Relaxed structures: In3AlN3As

One point defect at a time was put into In3AlN3As: In-on-Al antisite; In-on-As antisite; In vacancy (site 3 of 3). The perfect cell has 32 atoms. Its lattice was held, and the atoms relaxed.

In3AlN3As (Pm), relaxed in r2SCAN:
{"group": "Pm", "cell": {"a": 5.576, "b": 3.513, "c": 7.146, "beta": 91.46}, "sites": [["Al", "1a", 0.0036, 0, 0.1586], ["As", "1b", 0.3982, 0.5, 0.6347], ["In", "1a", 0.5007, 0, 0.8907], ["In", "1b", 0.5251, 0.5, 0.2803], ["In", "1b", 0.9543, 0.5, 0.7356], ["N", "1a", 0.3485, 0, 0.1596], ["N", "1a", 0.8891, 0, 0.8977], ["N", "1b", 0.9005, 0.5, 0.2428]]}

In3AlN3As (Pm), relaxed in r2SCAN+rVV10:
{"group": "Pm", "cell": {"a": 5.608, "b": 3.502, "c": 6.962, "beta": 91.81}, "sites": [["Al", "1a", 0.0076, 0, 0.1613], ["As", "1b", 0.3907, 0.5, 0.6347], ["In", "1a", 0.5035, 0, 0.8899], ["In", "1b", 0.5289, 0.5, 0.2831], ["In", "1b", 0.9456, 0.5, 0.7193], ["N", "1a", 0.3498, 0, 0.1627], ["N", "1a", 0.8892, 0, 0.8939], ["N", "1b", 0.9048, 0.5, 0.2551]]}

A neutral In-on-Al antisite in In3AlN3As (Pm), 32-atom cell, relaxed in r2SCAN:
32
Lattice="-5.5758 7.0265 0.0752 -5.5758 -7.0265 0.0752 5.4905 0 7.07" pbc="T T T"
Al -5.529 0 1.027
N -3.643 -3.569 1.173
Al -5.55 -3.408 1.209
N -9.017 0 1.247
N -3.614 0 1.178
Al -5.55 3.408 1.209
N -3.643 3.569 1.173
In 0.005 0 1.459
N -6.082 -1.68 1.697
N -6.082 1.68 1.697
In -8.127 -1.759 2.121
In -2.798 -1.802 2.09
In -8.127 1.759 2.121
In -2.798 1.802 2.09
N -0.642 -2.023 2.255
N -0.642 2.023 2.255
As -3.27 -5.207 4.562
As -3.598 -1.698 4.59
As -3.598 1.698 4.59
As -3.27 5.207 4.562
In -0.317 -1.847 4.836
In -0.317 1.847 4.836
In -0.426 -5.303 5.386
In -0.426 5.303 5.386
N -0.555 0 6.083
In -2.706 0 6.343
In 2.571 0 6.271
N -0.692 -3.46 6.412
In -2.862 -3.41 6.381
In -2.862 3.41 6.381
N -0.692 3.46 6.412
N 4.731 0 6.486

A neutral In-on-Al antisite in In3AlN3As (Pm), 32-atom cell, relaxed in PBEsol:
32
Lattice="-5.5758 6.9969 0.0938 -5.5758 -6.9969 0.0938 5.4659 0 6.9942" pbc="T T T"
Al -5.522 0 1.036
N -3.637 -3.567 1.186
Al -5.546 -3.407 1.23
N -3.607 0 1.175
Al -5.546 3.407 1.23
N -3.637 3.567 1.186
N -9.012 0 1.301
In 0.012 0 1.45
N -6.07 -1.675 1.731
N -6.07 1.675 1.731
In -2.783 -1.795 2.061
In -2.783 1.795 2.061
In -8.109 -1.753 2.158
In -8.109 1.753 2.158
N -0.638 -2.008 2.258
N -0.638 2.008 2.258
As -3.331 -5.149 4.536
As -3.635 -1.644 4.537
As -3.635 1.644 4.537
As -3.331 5.149 4.536
In -0.372 -1.838 4.77
In -0.372 1.838 4.77
In -0.473 -5.276 5.309
In -0.473 5.276 5.309
N -0.576 0 6.036
In 2.552 0 6.195
In -2.879 -3.36 6.344
In -2.711 0 6.341
In -2.879 3.36 6.344
N -0.716 -3.444 6.36
N 4.712 0 6.408
N -0.716 3.444 6.36

A neutral In-on-Al antisite in In3AlN3As (Pm), 32-atom cell, relaxed in r2SCAN+rVV10:
32
Lattice="-5.6075 7.004 0.0902 -5.6075 -7.004 0.0902 5.5 0 6.871" pbc="T T T"
Al -5.552 0 1.029
N -3.665 -3.559 1.169
Al -5.567 -3.39 1.212
N -9.063 0 1.245
N -3.641 0 1.183
Al -5.567 3.39 1.212
N -3.665 3.559 1.169
In 0.033 0 1.441
N -6.106 -1.671 1.72
N -6.106 1.671 1.72
In -8.158 -1.751 2.097
In -2.798 -1.798 2.053
In -8.158 1.751 2.097
In -2.798 1.798 2.053
N -0.639 -2.019 2.261
N -0.639 2.019 2.261
As -3.327 -5.185 4.456
As -3.694 -1.687 4.469
As -3.694 1.687 4.469
As -3.327 5.185 4.456
In -0.335 -1.85 4.655
In -0.335 1.85 4.655
In -0.486 -5.288 5.197
In -0.486 5.288 5.197
N -0.578 0 5.894
In 2.571 0 6.1
In -2.887 -3.375 6.212
N -0.721 -3.444 6.233
In -2.726 0 6.155
In -2.887 3.375 6.212
N -0.721 3.444 6.233
N 4.728 0 6.305

A neutral In-on-As antisite in In3AlN3As (Pm), 32-atom cell, relaxed in r2SCAN:
32
Lattice="-5.5758 7.0265 0.0752 -5.5758 -7.0265 0.0752 5.4905 0 7.07" pbc="T T T"
Al -5.544 -3.408 1.018
N -3.641 -3.519 1.111
Al -5.492 -0.179 1.154
N -9.175 -0.066 1.189
N -3.58 -0.045 1.239
Al 0.085 0.022 1.197
N -3.601 3.532 1.305
Al -5.502 3.554 1.405
N -6.054 1.662 1.541
N -0.521 1.835 1.741
N -6.107 -1.821 1.829
In -8.184 -1.759 2.143
In -2.705 -1.806 2.059
In -8.109 1.691 2.138
In -2.695 1.744 2.135
N -0.522 -1.744 2.305
In 0.795 2.112 3.538
As 2.395 -1.411 4.543
As -3.666 -2.148 4.55
As -3.289 1.668 4.684
In -0.256 -1.748 4.756
In -0.13 -5.296 5.448
In -0.43 5.344 5.4
In -0.293 1.816 6.042
N -0.67 -3.41 6.221
In -2.813 -0.306 6.321
In 2.67 0.434 6.327
In -2.916 3.652 6.33
In -2.862 -3.792 6.405
N -0.656 -0.27 6.351
N 4.851 0.039 6.516
N -0.796 3.781 6.77

A neutral In-on-As antisite in In3AlN3As (Pm), 32-atom cell, relaxed in PBEsol:
32
Lattice="-5.5758 6.9969 0.0938 -5.5758 -6.9969 0.0938 5.4659 0 6.9942" pbc="T T T"
Al -5.537 -3.418 1.029
N -3.625 -3.531 1.139
Al -5.481 -0.19 1.175
N -9.162 -0.057 1.238
N -3.57 -0.043 1.239
Al 0.09 0.032 1.19
N -3.589 3.524 1.318
Al -5.493 3.557 1.429
N -6.033 1.657 1.546
N -0.52 1.828 1.745
N -6.089 -1.828 1.864
In -2.688 -1.8 2.038
In -2.678 1.737 2.134
In -8.162 -1.749 2.169
In -8.082 1.682 2.172
N -0.517 -1.729 2.299
In 0.796 2.124 3.54
As -3.724 -2.156 4.488
As 2.35 -1.41 4.501
As -3.344 1.638 4.646
In -0.29 -1.74 4.709
In -0.238 -5.266 5.276
In -0.477 5.335 5.337
In -0.307 1.802 6.044
N -0.691 -3.393 6.16
In -2.861 -0.314 6.28
N -0.703 -0.28 6.302
In 2.648 0.449 6.254
In -2.951 3.608 6.283
In -2.88 -3.746 6.368
N 4.829 0.063 6.43
N -0.828 3.776 6.715

A neutral In vacancy (site 3 of 3) in In3AlN3As (Pm), 32-atom cell, relaxed in r2SCAN:
31
Lattice="-5.5758 7.0265 0.0752 -5.5758 -7.0265 0.0752 5.4905 0 7.07" pbc="T T T"
Al -5.529 -0.092 1.04
Al -5.486 -3.5 1.103
N -3.587 -3.524 1.116
N -3.612 0.042 1.12
N -9.167 -0.025 1.269
Al 0.083 0.098 1.259
Al -5.532 3.429 1.312
N -3.608 3.506 1.258
N -6.105 1.636 1.641
N -6.139 -1.791 1.681
N -0.597 1.845 1.722
In -2.65 -1.739 1.886
In -8.163 1.75 2.013
In -2.636 5.279 2.107
N -0.52 -1.834 2.317
In -2.683 1.738 2.289
As -3.664 -4.784 4.441
As -3.694 -2.212 4.445
As -3.973 1.567 4.605
As -3.187 5.557 4.635
In -0.277 -1.829 4.671
In -0.429 5.288 5.466
In -0.368 1.781 5.599
N -0.736 -0.186 6.192
In -3.074 3.429 6.212
N -0.509 -3.265 6.317
In -2.933 -0.107 6.298
In 2.92 0.381 6.333
In -2.545 -3.537 6.6
N -0.851 3.556 6.612
N 4.868 -0.176 6.678

A neutral In vacancy (site 3 of 3) in In3AlN3As (Pm), 32-atom cell, relaxed in PBEsol:
31
Lattice="-5.5758 6.9969 0.0938 -5.5758 -6.9969 0.0938 5.4659 0 6.9942" pbc="T T T"
Al -5.488 -3.505 1.125
N -3.582 -3.52 1.115
Al -5.522 -0.092 1.057
N -3.602 0.052 1.123
N -9.159 -0.041 1.301
Al 0.083 0.058 1.284
Al -5.525 3.429 1.329
N -3.598 3.495 1.274
N -6.114 -1.79 1.719
N -6.092 1.635 1.675
N -0.589 1.816 1.757
In -2.651 -1.732 1.863
In -8.151 1.733 2.017
In -2.606 5.252 2.115
N -0.519 -1.809 2.287
In -2.677 1.733 2.306
As -3.703 -4.774 4.386
As -3.736 -2.196 4.388
As 2.346 -1.444 4.526
In -0.306 -1.823 4.642
As -4.077 1.555 4.562
In -0.465 5.276 5.407
In -0.385 1.766 5.535
N -0.777 -0.191 6.145
In -2.977 -0.102 6.247
In -3.095 3.397 6.154
N -0.547 -3.272 6.263
In 2.919 0.421 6.274
In -2.592 -3.498 6.541
N -0.876 3.538 6.549
N 4.879 -0.133 6.583

A neutral In vacancy (site 3 of 3) in In3AlN3As (Pm), 32-atom cell, relaxed in r2SCAN+rVV10:
31
Lattice="-5.6075 7.004 0.0902 -5.6075 -7.004 0.0902 5.5 0 6.871" pbc="T T T"
Al -5.55 -0.087 1.031
Al -5.503 -3.518 1.135
N -3.605 -3.532 1.116
N -3.632 0.043 1.101
N -9.218 -0.029 1.284
Al 0.091 0.078 1.255
Al -5.557 3.416 1.29
N -3.632 3.495 1.252
N -6.125 1.63 1.636
N -6.163 -1.794 1.683
In -2.663 -1.736 1.834
N -0.6 1.82 1.769
In -8.178 1.73 2.001
In -2.64 5.259 2.08
N -0.527 -1.827 2.24
In -2.709 1.73 2.283
As -3.688 -4.769 4.329
As -3.741 -2.196 4.328
In -0.298 -1.821 4.534
As 2.344 -1.45 4.462
As -4.131 1.557 4.49
In -0.469 5.286 5.282
In -0.388 1.77 5.371
N -0.786 -0.179 6.003
In -3.107 3.393 6.039
In -2.984 -0.093 6.122
N -0.533 -3.26 6.168
In 2.953 0.421 6.157
In -2.572 -3.504 6.439
N -0.884 3.535 6.397
N 4.91 -0.128 6.452
